Relaxed structures: Sc2MnRh3

In Sc2MnRh3, every Rh atom was replaced by Co or Ni. Each began in the structure of Sc2MnRh3, and the atoms and the lattice relaxed within its symmetry.

Sc2MnCo3 (Cmmm), held on the lattice of Sc2MnRh3, spin-polarized, relaxed in PBEsol (VASP):
{"group": "Cmmm", "cell": {"a": 4.359, "b": 13.137, "c": 3.189}, "sites": [["Co", "2c", 0, 0.5, 0.5], ["Co", "4j", 0, 0.1534, 0.5], ["Mn", "2a", 0, 0, 0], ["Sc", "4i", 0, 0.3399, 0]]}
